Relaxed structures: Hf3Zr4CN6

In Hf3Zr4CN6, one N atom in 12 (site 1 of 6) was replaced by B or O. All runs used one cell of 28 atoms, in which the atoms and the lattice relaxed.

Hf3Zr4CN6 (P1), relaxed in HSE06:
28
Lattice="-5.359 1.6124 -0.0013 -0.0022 6.4425 0.0014 0.9702 3.2188 -9.6403" pbc="T T T"
Hf -2.951 6.442 -8.949
Hf -2.952 9.663 -8.949
N -1.513 4.831 -8.315
N -1.514 8.052 -8.314
Zr -0.034 3.219 -7.56
Zr -0.035 6.441 -7.56
N -3.911 6.442 -6.93
N -3.912 9.663 -6.929
Zr -2.428 4.831 -6.187
Zr -2.429 8.052 -6.186
C -0.98 3.221 -5.493
C -0.981 6.442 -5.492
Zr 0.478 4.832 -4.831
Zr 0.477 8.053 -4.83
N -3.364 4.832 -4.095
N -3.365 8.053 -4.094
Hf -1.922 3.221 -3.458
Hf -1.923 6.442 -3.458
N -0.512 1.611 -2.731
N -0.514 4.832 -2.73
Zr -4.37 4.834 -2.069
Zr -4.372 8.055 -2.068
N -2.885 3.222 -1.351
N -2.886 6.443 -1.35
Hf -1.459 1.61 -0.687
Hf -1.46 4.831 -0.686
N -0.006 3.221 -0.008
N -0.007 6.442 -0.008

Hf3Zr4CN6 (P1), relaxed in HISS:
28
Lattice="-5.3489 1.6089 -0.0011 -0.0017 6.43 0.0014 0.969 3.2126 -9.6216" pbc="T T T"
Hf -2.945 6.428 -8.932
Hf -2.946 9.643 -8.931
N -1.51 4.821 -8.302
N -1.511 8.036 -8.301
Zr -0.034 3.213 -7.543
Zr -0.035 6.428 -7.543
N -3.901 6.429 -6.919
N -3.902 9.644 -6.918
Zr -2.42 4.821 -6.174
Zr -2.421 8.036 -6.173
C -0.978 3.214 -5.482
C -0.979 6.429 -5.481
Zr 0.474 4.822 -4.823
Zr 0.473 8.037 -4.822
N -3.358 4.822 -4.085
N -3.359 8.037 -4.084
Hf -1.916 3.214 -3.454
Hf -1.917 6.429 -3.454
N -0.512 1.608 -2.723
N -0.513 4.823 -2.722
Zr -4.362 4.824 -2.064
Zr -4.363 8.039 -2.063
N -2.878 3.216 -1.348
N -2.879 6.431 -1.347
Hf -1.456 1.607 -0.685
Hf -1.457 4.822 -0.685
N -0.006 3.214 -0.008
N -0.007 6.429 -0.007

B substituting for N (site 1 of 6) in Hf3Zr4CN6 (P1), 1 in 12, relaxed in r2SCAN:
28
Lattice="-5.4017 1.6273 -0.0028 -0.0017 6.5035 -0.0032 0.9776 3.2563 -9.7051" pbc="T T T"
Hf -2.974 6.506 -9.017
Hf -2.972 9.769 -9.014
N -1.512 4.897 -8.359
N -1.504 8.121 -8.364
Zr -0.013 3.261 -7.615
Zr -0.014 6.501 -7.601
N -3.926 6.524 -6.964
N -3.929 9.743 -6.969
Zr -2.447 4.883 -6.227
Zr -2.432 8.131 -6.245
C -0.994 3.254 -5.511
C -0.988 6.507 -5.53
Zr 0.48 4.88 -4.866
Zr 0.479 8.132 -4.865
N -3.384 4.881 -4.115
N -3.372 8.131 -4.139
Hf -1.944 3.253 -3.474
Hf -1.932 6.506 -3.485
N -0.538 1.643 -2.762
N -0.542 4.862 -2.767
Zr -4.426 4.886 -2.098
Zr -4.432 8.126 -2.083
N -2.934 3.268 -1.388
N -2.928 6.49 -1.384
Hf -1.478 1.62 -0.695
Hf -1.477 4.882 -0.686
N 0 3.252 -0.013
B -0.005 6.504 -0.011

B substituting for N (site 1 of 6) in Hf3Zr4CN6 (P1), 1 in 12, relaxed in PBEsol:
28
Lattice="-5.3621 1.6165 -0.0025 -0.0017 6.4601 -0.0041 0.9714 3.2359 -9.6393" pbc="T T T"
Hf -2.942 6.471 -8.951
Hf -2.938 9.695 -8.952
N -1.495 4.862 -8.296
N -1.484 8.071 -8.3
Zr -0.016 3.24 -7.556
Zr -0.012 6.46 -7.56
N -3.901 6.478 -6.913
N -3.903 9.683 -6.917
Zr -2.435 4.851 -6.19
Zr -2.425 8.077 -6.203
C -0.985 3.233 -5.478
C -0.979 6.464 -5.495
Zr 0.484 4.847 -4.829
Zr 0.482 8.078 -4.829
N -3.365 4.849 -4.095
N -3.354 8.078 -4.118
Hf -1.923 6.462 -3.455
Hf -1.931 3.233 -3.449
N -0.525 1.629 -2.746
N -0.528 4.834 -2.75
Zr -4.395 4.852 -2.08
Zr -4.394 8.072 -2.081
N -2.919 3.243 -1.379
N -2.91 6.45 -1.376
Hf -1.473 1.619 -0.693
Hf -1.471 4.841 -0.689
N -0.001 3.231 -0.012
B -0.004 6.461 -0.012

B substituting for N (site 1 of 6) in Hf3Zr4CN6 (P1), 1 in 12, relaxed in HSE06:
28
Lattice="-5.3836 1.6229 -0.0031 -0.0021 6.4847 -0.0031 0.9735 3.2467 -9.6743" pbc="T T T"
Hf -2.964 6.49 -8.986
Hf -2.96 9.738 -8.982
N -1.501 4.883 -8.322
N -1.494 8.098 -8.327
Zr -0.012 3.252 -7.589
Zr -0.013 6.482 -7.574
N -3.915 6.506 -6.935
N -3.918 9.715 -6.941
Zr -2.438 4.869 -6.206
Zr -2.422 8.107 -6.227
C -0.99 3.245 -5.499
C -0.984 6.488 -5.518
Zr 0.476 4.866 -4.853
Zr 0.475 8.108 -4.85
N -3.381 4.867 -4.107
N -3.37 8.108 -4.131
Hf -1.939 3.243 -3.464
Hf -1.927 6.487 -3.475
N -0.528 1.638 -2.756
N -0.532 4.848 -2.761
Zr -4.413 4.871 -2.095
Zr -4.418 8.103 -2.078
N -2.931 3.259 -1.388
N -2.927 6.471 -1.384
Hf -1.476 1.618 -0.694
Hf -1.474 4.865 -0.684
N -5.382 4.866 -0.016
B -0.004 6.485 -0.011

B substituting for N (site 1 of 6) in Hf3Zr4CN6 (P1), 1 in 12, relaxed in HISS:
28
Lattice="-5.3732 1.6198 -0.0037 -0.0018 6.4736 -0.0023 0.9704 3.24 -9.6553" pbc="T T T"
Hf -2.963 6.474 -8.972
Hf -2.958 9.725 -8.965
N -1.499 4.876 -8.306
N -1.495 8.081 -8.311
Zr -0.011 3.245 -7.578
Zr -0.015 6.471 -7.556
N -3.907 6.496 -6.922
N -3.91 9.695 -6.929
Zr -2.431 4.859 -6.192
Zr -2.413 8.092 -6.214
C -0.989 3.239 -5.487
C -0.983 6.476 -5.507
Zr 0.471 4.858 -4.844
Zr 0.471 8.094 -4.841
N -3.375 4.857 -4.096
N -3.364 8.093 -4.121
Hf -1.936 3.237 -3.457
Hf -1.922 6.476 -3.471
N -0.531 4.836 -2.755
N -0.527 1.638 -2.75
Zr -4.404 4.862 -2.091
Zr -4.41 8.089 -2.069
N -2.924 3.255 -1.387
N -2.922 6.457 -1.383
Hf -1.471 1.611 -0.692
Hf -1.468 4.86 -0.68
N -5.372 4.857 -0.017
B -0.004 6.474 -0.01

O substituting for N (site 1 of 6) in Hf3Zr4CN6 (P1), 1 in 12, relaxed in r2SCAN:
28
Lattice="-5.3762 1.6179 0.0044 0.0022 6.4789 0.0001 0.9866 3.2396 -9.6675" pbc="T T T"
Hf -2.901 9.648 -8.967
Hf -2.902 6.541 -8.95
N -1.526 4.841 -8.358
N -1.493 8.117 -8.325
Zr -0.031 6.486 -7.602
Zr -0.06 3.235 -7.526
N -3.928 6.463 -6.963
N -3.911 9.732 -6.97
Zr -2.423 4.865 -6.213
Zr -2.441 8.092 -6.184
C -0.98 3.239 -5.504
C -0.975 6.478 -5.496
Zr 0.489 4.86 -4.842
Zr 0.491 8.097 -4.839
N -3.358 4.86 -4.1
N -3.355 8.098 -4.095
Hf -1.906 3.249 -3.479
Hf -1.923 6.47 -3.455
N -0.522 1.605 -2.719
N -0.497 4.871 -2.726
Zr -4.341 8.107 -2.124
Zr -4.372 4.846 -2.045
N -2.897 3.22 -1.368
N -2.866 6.494 -1.337
Hf -1.506 1.691 -0.696
Hf -1.51 4.791 -0.717
N -0.007 3.241 -0.003
O -0.004 6.477 -0.019

O substituting for N (site 1 of 6) in Hf3Zr4CN6 (P1), 1 in 12, relaxed in PBEsol:
28
Lattice="-5.3386 1.6079 0.0039 0.001 6.435 0.0002 0.9782 3.2173 -9.6021" pbc="T T T"
Hf -2.887 6.49 -8.893
Hf -2.884 9.591 -8.907
N -1.51 4.813 -8.288
N -1.484 8.056 -8.262
Zr -0.028 6.44 -7.552
Zr -0.056 3.213 -7.488
N -3.904 6.422 -6.904
N -3.889 9.664 -6.91
Zr -2.416 4.831 -6.173
Zr -2.432 8.038 -6.148
C -0.973 3.217 -5.471
C -0.969 6.434 -5.464
Zr 0.49 4.828 -4.806
Zr 0.491 8.042 -4.803
N -3.343 4.827 -4.079
N -3.34 8.045 -4.075
Hf -1.9 3.225 -3.446
Hf -1.914 6.428 -3.426
N -0.508 1.598 -2.709
N -0.488 4.835 -2.716
Zr -4.315 8.049 -2.103
Zr -4.345 4.818 -2.036
N -2.882 3.206 -1.358
N -2.854 6.446 -1.334
Hf -1.492 1.67 -0.692
Hf -1.491 4.768 -0.709
N -0.006 3.217 -0.005
O -0.003 6.434 -0.018

O substituting for N (site 1 of 6) in Hf3Zr4CN6 (P1), 1 in 12, relaxed in HSE06:
28
Lattice="-5.3583 1.6122 0.0057 0.0022 6.4563 0.0003 0.9856 3.2281 -9.6361" pbc="T T T"
Hf -2.888 6.515 -8.918
Hf -2.889 9.615 -8.934
N -1.511 4.823 -8.319
N -1.48 8.088 -8.287
Zr -0.027 6.463 -7.577
Zr -0.057 3.224 -7.499
N -3.915 6.44 -6.929
N -3.896 9.699 -6.939
Zr -2.412 4.848 -6.193
Zr -2.432 8.064 -6.162
C -0.975 3.228 -5.491
C -0.969 6.455 -5.484
Zr 0.487 4.843 -4.828
Zr 0.489 8.069 -4.825
N -3.355 4.843 -4.091
N -3.351 8.07 -4.086
Hf -1.901 3.237 -3.466
Hf -1.918 6.447 -3.443
N -0.513 1.599 -2.713
N -0.485 4.855 -2.721
Zr -4.324 8.08 -2.121
Zr -4.358 4.828 -2.038
N -2.895 3.209 -1.367
N -2.865 6.472 -1.335
Hf -1.5 1.684 -0.693
Hf -1.505 4.776 -0.714
N -0.005 3.23 -0.003
O -0.002 6.454 -0.021

O substituting for N (site 1 of 6) in Hf3Zr4CN6 (P1), 1 in 12, relaxed in HISS:
28
Lattice="-5.3485 1.6088 0.0056 0.0023 6.4429 0.0007 0.9835 3.2207 -9.6172" pbc="T T T"
Hf -2.881 6.503 -8.902
Hf -2.884 9.593 -8.916
N -1.509 4.811 -8.306
N -1.475 8.073 -8.272
Zr -0.028 6.448 -7.559
Zr -0.056 3.217 -7.483
N -3.906 6.426 -6.918
N -3.887 9.678 -6.928
Zr -2.405 4.838 -6.179
Zr -2.423 8.047 -6.15
C -0.974 3.221 -5.479
C -0.968 6.441 -5.472
Zr 0.483 4.832 -4.819
Zr 0.486 8.052 -4.816
N -3.35 4.833 -4.081
N -3.346 8.052 -4.075
Hf -1.896 3.23 -3.461
Hf -1.913 6.433 -3.439
N -0.514 1.594 -2.705
N -0.484 4.846 -2.713
Zr -4.318 8.063 -2.114
Zr -4.349 4.817 -2.034
N -2.891 3.199 -1.366
N -2.86 6.46 -1.332
Hf -1.497 1.682 -0.693
Hf -1.507 4.764 -0.712
N -0.006 3.224 -0.002
O -0.003 6.439 -0.019
